Relaxed structures: Y3Sc2InN6

One point defect at a time was put into Y3Sc2InN6: Sc vacancy (site 1 of 2); Y vacancy (site 3 of 3); Sc-on-Y antisite (site 3 of 3). The perfect cell has 24 atoms. Its lattice was held, and the atoms relaxed.

A neutral Sc vacancy (site 1 of 2) in Y3Sc2InN6 (Pm), 24-atom cell, spin-polarized, relaxed in PBEsol (VASP):
23
Lattice="-5.7633 -3.329 0.0328 5.7633 -3.329 -0.0328 -0.0464 3.329 8.1374" pbc="T T T"
Y -0.055 -3.329 0.076
N 3.854 -3.329 1.349
N 0.811 -5.049 1.437
N 0.811 -1.609 1.437
N -1.909 -3.329 1.488
Y 1.929 -3.329 2.62
Y -3.812 -3.329 2.763
Sc -0.997 -1.685 2.806
Sc 4.766 -1.644 2.773
N 0.025 -3.329 3.923
N 2.901 -1.8 3.98
N -2.862 -1.529 4.013
N -0.098 0 4.079
Y 0.962 -1.66 5.43
Sc -1.913 0 5.392
Y -4.801 -1.669 5.463
N -0.958 -1.537 6.785
N -3.832 0 6.783
N -0.958 1.537 6.785
N 1.816 0 6.882
In -2.877 -1.676 8.047
In 2.886 -1.653 8.014
Y 5.622 0 8.072

A neutral Y vacancy (site 3 of 3) in Y3Sc2InN6 (Pm), 24-atom cell, spin-polarized, relaxed in PBEsol (VASP):
23
Lattice="-5.7633 -3.329 0.0328 5.7633 -3.329 -0.0328 -0.0464 3.329 8.1374" pbc="T T T"
In -2.866 -4.984 0.033
In -2.866 -1.674 0.033
Y 0.062 0 0.098
N 0.769 -4.884 1.372
N -1.879 -3.329 1.373
N 3.86 -3.329 1.409
N 0.769 -1.774 1.372
Y 1.911 -3.329 2.661
Sc 4.73 -1.655 2.718
Sc -1.033 -1.674 2.751
N -0.112 -3.329 4.039
N -0.226 0 4.103
N 3.021 -1.747 4.181
N -2.742 -1.583 4.214
Y 0.976 -1.635 5.324
Sc -1.927 -3.329 5.37
Y -4.787 -1.694 5.356
Sc -1.931 0 5.429
N -0.987 -1.695 6.709
N 1.95 0 6.729
N -0.987 1.695 6.709
N -3.824 0 6.804
Y -0.082 0 8.084

A neutral Sc-on-Y antisite (site 3 of 3) in Y3Sc2InN6 (Pm), 24-atom cell, relaxed in PBEsol (VASP):
24
Lattice="-5.7633 -3.329 0.0328 5.7633 -3.329 -0.0328 -0.0464 3.329 8.1374" pbc="T T T"
Y -0.054 -3.329 0.031
Y 5.735 -3.329 -0.009
N 3.87 -3.329 1.403
N 0.872 -5.036 1.458
N -1.972 -3.329 1.463
N 0.872 -1.623 1.458
Sc -3.822 -3.329 2.697
Y 1.933 -3.329 2.676
Sc 4.778 -1.673 2.72
Sc -0.985 -1.656 2.753
N 2.921 -1.617 4.047
N -0.103 0 4.037
N -0.111 -3.329 4.053
N -2.842 -1.712 4.08
Sc -1.924 -3.329 5.359
Y -4.805 -1.675 5.435
Y 0.958 -1.654 5.402
Sc -1.909 0 5.405
N -1.009 -1.643 6.709
N -1.009 1.643 6.709
N -3.823 0 6.77
N 1.93 0 6.775
In -2.911 -1.659 8.125
In -2.911 1.659 8.125
